Computed properties of LiAlPb2O6 (R3)

The starting structure is a calculated one from the Alexandria database (agm004951205).

We optimised the atoms and lattice with plane-wave HSE06 in our DFT code, keeping the symmetry. We then ran RPA@r2SCAN (VASP) on the result. For comparison we relaxed it with r2SCAN (our DFT code).

Computing times, on virtual CPUs of a shared AMD EPYC server
Method | k-points | One run
HSE06 (our DFT code) | 6×6×6 | 91 s on 2 CPUs
r2SCAN (our DFT code) | 6×6×6 | 42 s on 1 CPU
r2SCAN+rVV10 (VASP) | 6×6×6 | not given
DD-PBE0 (VASP) | 3×3×3 | not given
RPA@r2SCAN (VASP) | n/a | not given
One run is the wall time to compute the 10-atom cell from scratch, at fixed geometry with those k-points, plus any analysis of its bands, orbitals and charges, which differs between methods. One run of DD-PBE0 (VASP) leaves out the run for its permittivity. The RPA's time for a cell covers about twenty starts of its program, on the primitive cell and several k-meshes, which count as one run.

Spin-orbit coupling is left out of the properties listed below, though the crystal holds Pb. The RPA's numerical error is about 5 meV per atom in a crystal with a clear gap and 15 in one without, or at times three times that, so it doesn't resolve smaller differences.

data_LiAlPb2O6
_symmetry_space_group_name_H-M 'R3'
_symmetry_Int_Tables_number 146
_cell_length_a 5.267
_cell_length_b 5.267
_cell_length_c 14.227
_cell_angle_alpha 90
_cell_angle_beta 90
_cell_angle_gamma 120
loop_
_atom_site_label
_atom_site_fract_x
_atom_site_fract_y
_atom_site_fract_z
Li1 0 0 0.9947
O1 0.0431 0.653 0.2787
O2 0.0398 0.3424 0.1226
Al1 0 0 0.5225
Pb1 0 0 0.2229
Pb2 0 0 0.7292

Li has 6 O at 1.98 to 2.50 Å; Al has 6 O at 1.89 to 1.96 Å; Pb has 6 O at 2.11 to 2.24 Å.

At 0 K, HSE06 finds no imaginary vibration at the zone centre.

Method | Band gap (eV) | Formation energy (eV/atom) | Volume per atom (Å³) | Harmonic-mean electron mass (m_e)
HSE06 | 2.18 | −1.545 | 11.39 | n/a
r2SCAN | 1.30 | −1.740 | 11.44 | 0.316
RPA@r2SCAN | n/a | −1.749 | n/a | n/a

In HSE06 the gap is nearly direct.